Relaxed structures: Sr2RuNbO6

One point defect at a time was put into Sr2RuNbO6: O vacancy (6-fold site); Sr vacancy. The perfect cell has 30 atoms. Its lattice was held, and the atoms relaxed.

A neutral O vacancy (6-fold site) in Sr2RuNbO6 (I4/m), 30-atom cell, spin-polarized, relaxed in PBE (VASP):
29
Lattice="0 5.6452 0 5.6452 0 0 2.8226 -2.8226 -12.0685" pbc="T T T"
O 4.375 -1.547 -11.99
O 7.193 -1.27 -11.99
Nb 5.645 0 -12.039
O 4.098 1.27 -11.99
O 6.915 1.547 -11.99
Ru 2.823 2.823 -11.861
Sr 2.823 0 -10.062
O 5.645 0 -10.086
Sr 5.645 2.823 -10.062
O 6.985 -1.538 -8.132
O 4.107 -1.34 -8.132
Ru 5.645 0 -8.099
O 7.183 1.34 -8.132
O 4.305 1.538 -8.132
Nb 2.823 2.823 -7.995
O 5.645 0 -6.057
O 2.823 2.823 -6.065
Sr 2.823 0 -6.026
Sr 5.645 2.823 -6.026
O 4.042 1.196 -4.053
O 1.196 1.603 -4.053
O 4.45 4.042 -4.053
O 1.603 4.45 -4.053
Nb 5.645 0 -4.029
Ru 2.823 2.823 -4.017
O 5.645 0 -2.098
Sr 2.823 0 -1.993
O 2.823 2.823 -1.987
Sr 5.645 2.823 -1.993

A neutral Sr vacancy in Sr2RuNbO6 (I4/m), 30-atom cell, spin-polarized, relaxed in PBE (VASP):
{"group": "I-4", "cell": {"a": 5.645, "c": 24.137}, "sites": [["Nb", "2a", 0, 0, 0], ["Nb", "4e", 0, 0, 0.329], ["O", "4e", 0, 0, 0.0828], ["O", "4e", 0, 0, 0.2497], ["O", "4e", 0, 0, 0.417], ["O", "8g", 0.2175, 0.7203, 0.9996], ["O", "8g", 0.2406, 0.742, 0.3353], ["O", "8g", 0.2465, 0.2519, 0.3354], ["Ru", "2b", 0, 0, 0.5], ["Ru", "4e", 0, 0, 0.1673], ["Sr", "2c", 0, 0.5, 0.25], ["Sr", "4f", 0, 0.5, 0.0858], ["Sr", "4f", 0, 0.5, 0.5899]]}
